Relaxed structures: Sr4Mg3Ag

The outermost plane of Sr on both faces of a (110) film of Sr4Mg3Ag was replaced by Ca, Ba or Eu. The film has 32 atoms in its cell. They relaxed, at the in-plane lattice that an earlier step gave it.

A (110) film of Sr4Mg3Ag, about 11 Å thick (on the ordered crystal's own axes), relaxed in PBEsol:
32
Lattice="16.2663 0 0 0 5.7171 0 0 0 21.5752" pbc="T T F"
Sr 2.079 2.859 6.258
Sr 14.187 2.859 6.258
Sr 6.263 2.859 6.55
Sr 10.003 2.859 6.55
Mg 0 0 6.689
Mg 4.117 0 6.795
Mg 12.149 0 6.795
Ag 8.133 0 6.902
Mg 0 2.859 9.045
Mg 4.039 2.859 9.149
Mg 12.227 2.859 9.149
Ag 8.133 2.859 9.219
Sr 2.018 0 9.435
Sr 14.248 0 9.435
Sr 6.267 0 9.47
Sr 10 0 9.47
Sr 2.018 2.859 12.14
Sr 6.267 2.859 12.105
Sr 10 2.859 12.105
Sr 14.248 2.859 12.14
Mg 4.039 0 12.426
Ag 8.133 0 12.356
Mg 12.227 0 12.426
Mg 0 0 12.53
Ag 8.133 2.859 14.674
Mg 4.117 2.859 14.781
Mg 12.149 2.859 14.781
Mg 0 2.859 14.886
Sr 6.263 0 15.025
Sr 10.003 0 15.025
Sr 2.079 0 15.317
Sr 14.187 0 15.317

A (110) film of Sr4Mg3Ag, about 11 Å thick (on the ordered crystal's own axes), relaxed in r2SCAN:
32
Lattice="16.2663 0 0 0 5.7171 0 0 0 21.5752" pbc="T T F"
Sr 2.073 2.859 5.87
Sr 14.193 2.859 5.87
Sr 6.237 2.859 6.436
Sr 10.029 2.859 6.436
Mg 0 0 6.611
Mg 3.993 0 6.743
Mg 12.273 0 6.743
Ag 8.133 0 6.88
Mg 0 2.859 8.738
Mg 3.91 2.859 8.93
Mg 12.356 2.859 8.93
Ag 8.133 2.859 9.165
Sr 1.971 0 9.492
Sr 6.198 0 9.464
Sr 10.069 0 9.464
Sr 14.295 0 9.492
Sr 1.971 2.859 12.083
Sr 6.198 2.859 12.111
Sr 10.069 2.859 12.111
Sr 14.295 2.859 12.083
Ag 8.133 0 12.41
Mg 3.91 0 12.645
Mg 12.356 0 12.645
Mg 0 0 12.837
Ag 8.133 2.859 14.696
Mg 3.993 2.859 14.833
Mg 12.273 2.859 14.833
Mg 0 2.859 14.964
Sr 6.237 0 15.139
Sr 10.029 0 15.139
Sr 2.073 0 15.705
Sr 14.193 0 15.705

A (110) film of Sr4Mg3Ag, about 11 Å thick (on the ordered crystal's own axes), with Ca for the outermost Sr, relaxed in PBEsol:
32
Lattice="16.2663 0 0 0 5.7171 0 0 0 22.0596" pbc="T T F"
Ca 2.003 2.859 6.77
Sr 6.216 2.859 6.785
Sr 10.05 2.859 6.785
Ca 14.263 2.859 6.77
Mg 0 0 6.925
Mg 3.965 0 6.999
Mg 12.301 0 6.999
Ag 8.133 0 7.134
Mg 0 2.859 9.384
Mg 4.033 2.859 9.421
Ag 8.133 2.859 9.434
Mg 12.233 2.859 9.421
Sr 2.014 0 9.682
Sr 6.257 0 9.692
Sr 10.009 0 9.692
Sr 14.252 0 9.682
Sr 2.014 2.859 12.377
Sr 6.257 2.859 12.368
Sr 10.009 2.859 12.368
Sr 14.252 2.859 12.377
Mg 4.033 0 12.639
Ag 8.133 0 12.626
Mg 12.233 0 12.639
Mg 0 0 12.676
Ag 8.133 2.859 14.926
Mg 0 2.859 15.134
Mg 3.965 2.859 15.06
Mg 12.301 2.859 15.06
Ca 2.003 0 15.29
Sr 6.216 0 15.275
Sr 10.05 0 15.275
Ca 14.263 0 15.29

A (110) film of Sr4Mg3Ag, about 11 Å thick (on the ordered crystal's own axes), with Ca for the outermost Sr, relaxed in r2SCAN:
32
Lattice="16.2663 0 0 0 5.7171 0 0 0 22.0596" pbc="T T F"
Ca 1.989 2.859 6.55
Ca 14.278 2.859 6.55
Sr 6.19 2.859 6.667
Sr 10.076 2.859 6.667
Mg 0 0 6.843
Mg 3.888 0 6.923
Mg 12.378 0 6.923
Ag 8.133 0 7.083
Mg 0 2.859 9.213
Mg 3.978 2.859 9.281
Mg 12.288 2.859 9.281
Ag 8.133 2.859 9.37
Sr 1.996 0 9.703
Sr 6.216 0 9.677
Sr 10.051 0 9.677
Sr 14.27 0 9.703
Sr 1.996 2.859 12.357
Sr 6.216 2.859 12.383
Sr 10.051 2.859 12.383
Sr 14.27 2.859 12.357
Ag 8.133 0 12.69
Mg 0 0 12.847
Mg 3.978 0 12.779
Mg 12.288 0 12.779
Ag 8.133 2.859 14.976
Mg 3.888 2.859 15.137
Mg 12.378 2.859 15.137
Mg 0 2.859 15.217
Sr 6.19 0 15.393
Sr 10.076 0 15.393
Ca 1.989 0 15.509
Ca 14.278 0 15.509

A (110) film of Sr4Mg3Ag, about 11 Å thick (on the ordered crystal's own axes), with Ba for the outermost Sr, relaxed in PBEsol:
32
Lattice="16.2663 0 0 0 5.7171 0 0 0 22.0596" pbc="T T F"
Ba 2.125 2.859 6.314
Ba 14.141 2.859 6.314
Sr 6.292 2.859 6.792
Sr 9.974 2.859 6.792
Mg 0 0 6.97
Mg 4.173 0 7.076
Ag 8.133 0 7.149
Mg 12.094 0 7.076
Mg 0 2.859 9.187
Mg 4.041 2.859 9.351
Mg 12.226 2.859 9.351
Ag 8.133 2.859 9.478
Sr 2.021 0 9.7
Sr 6.275 0 9.727
Sr 9.991 0 9.727
Sr 14.246 0 9.7
Sr 6.275 2.859 12.332
Sr 9.991 2.859 12.332
Sr 2.021 2.859 12.359
Sr 14.246 2.859 12.359
Ag 8.133 0 12.581
Mg 4.041 0 12.708
Mg 12.226 0 12.708
Mg 0 0 12.873
Ag 8.133 2.859 14.911
Mg 4.173 2.859 14.983
Mg 12.094 2.859 14.983
Mg 0 2.859 15.09
Sr 6.292 0 15.268
Sr 9.974 0 15.268
Ba 2.125 0 15.746
Ba 14.141 0 15.746

A (110) film of Sr4Mg3Ag, about 11 Å thick (on the ordered crystal's own axes), with Ba for the outermost Sr, relaxed in r2SCAN:
32
Lattice="16.2663 0 0 0 5.7171 0 0 0 22.0596" pbc="T T F"
Ba 2.115 2.859 5.831
Ba 14.152 2.859 5.831
Sr 6.259 2.859 6.689
Sr 10.007 2.859 6.689
Mg 0 0 6.871
Mg 4.018 0 7.018
Mg 12.248 0 7.018
Ag 8.133 0 7.142
Mg 0 2.859 8.849
Mg 3.861 2.859 9.1
Mg 12.405 2.859 9.1
Ag 8.133 2.859 9.429
Sr 6.188 0 9.716
Sr 10.078 0 9.716
Sr 1.956 0 9.754
Sr 14.31 0 9.754
Sr 1.956 2.859 12.306
Sr 6.188 2.859 12.344
Sr 10.078 2.859 12.344
Sr 14.31 2.859 12.306
Ag 8.133 0 12.63
Mg 3.861 0 12.96
Mg 12.405 0 12.96
Mg 0 0 13.211
Ag 8.133 2.859 14.918
Mg 4.018 2.859 15.042
Mg 12.248 2.859 15.042
Mg 0 2.859 15.188
Sr 6.259 0 15.371
Sr 10.007 0 15.371
Ba 2.115 0 16.229
Ba 14.152 0 16.229

A (110) film of Sr4Mg3Ag, about 11 Å thick (on the ordered crystal's own axes), with Eu for the outermost Sr, spin-polarized, relaxed in PBEsol:
32
Lattice="16.2663 0 0 0 5.7171 0 0 0 22.0596" pbc="T T F"
Eu 2.006 2.859 6.738
Eu 14.26 2.859 6.738
Sr 6.224 2.859 6.774
Sr 10.042 2.859 6.774
Mg 0 0 6.903
Mg 4.016 0 6.99
Mg 12.25 0 6.99
Ag 8.133 0 7.13
Mg 0 2.859 9.418
Mg 4.047 2.859 9.433
Ag 8.133 2.859 9.438
Mg 12.219 2.859 9.433
Sr 2.023 0 9.659
Sr 6.265 0 9.688
Sr 10.002 0 9.688
Sr 14.243 0 9.659
Sr 2.023 2.859 12.401
Sr 6.265 2.859 12.372
Sr 10.002 2.859 12.372
Sr 14.243 2.859 12.401
Mg 0 0 12.642
Mg 4.047 0 12.627
Ag 8.133 0 12.622
Mg 12.219 0 12.627
Ag 8.133 2.859 14.929
Mg 4.016 2.859 15.069
Mg 12.25 2.859 15.069
Mg 0 2.859 15.156
Eu 2.006 0 15.322
Sr 6.224 0 15.285
Sr 10.042 0 15.285
Eu 14.26 0 15.322

A (110) film of Sr4Mg3Ag, about 11 Å thick (on the ordered crystal's own axes), with Eu for the outermost Sr, spin-polarized, relaxed in r2SCAN:
32
Lattice="16.2663 0 0 0 5.7171 0 0 0 22.0596" pbc="T T F"
Eu 2.021 2.859 6.481
Eu 14.245 2.859 6.481
Sr 6.203 2.859 6.626
Sr 10.064 2.859 6.626
Mg 0 0 6.881
Mg 3.965 0 6.908
Mg 12.302 0 6.908
Ag 8.133 0 7.081
Mg 0 2.859 9.244
Mg 4.014 2.859 9.301
Ag 8.133 2.859 9.348
Mg 12.253 2.859 9.301
Sr 2.027 0 9.703
Sr 6.227 0 9.674
Sr 10.039 0 9.674
Sr 14.239 0 9.703
Sr 2.027 2.859 12.357
Sr 6.227 2.859 12.385
Sr 10.039 2.859 12.385
Sr 14.239 2.859 12.357
Ag 8.133 0 12.712
Mg 0 0 12.815
Mg 4.014 0 12.759
Mg 12.253 0 12.759
Ag 8.133 2.859 14.978
Mg 0 2.859 15.179
Mg 3.965 2.859 15.151
Mg 12.302 2.859 15.151
Sr 6.203 0 15.433
Sr 10.064 0 15.433
Eu 2.021 0 15.579
Eu 14.245 0 15.579
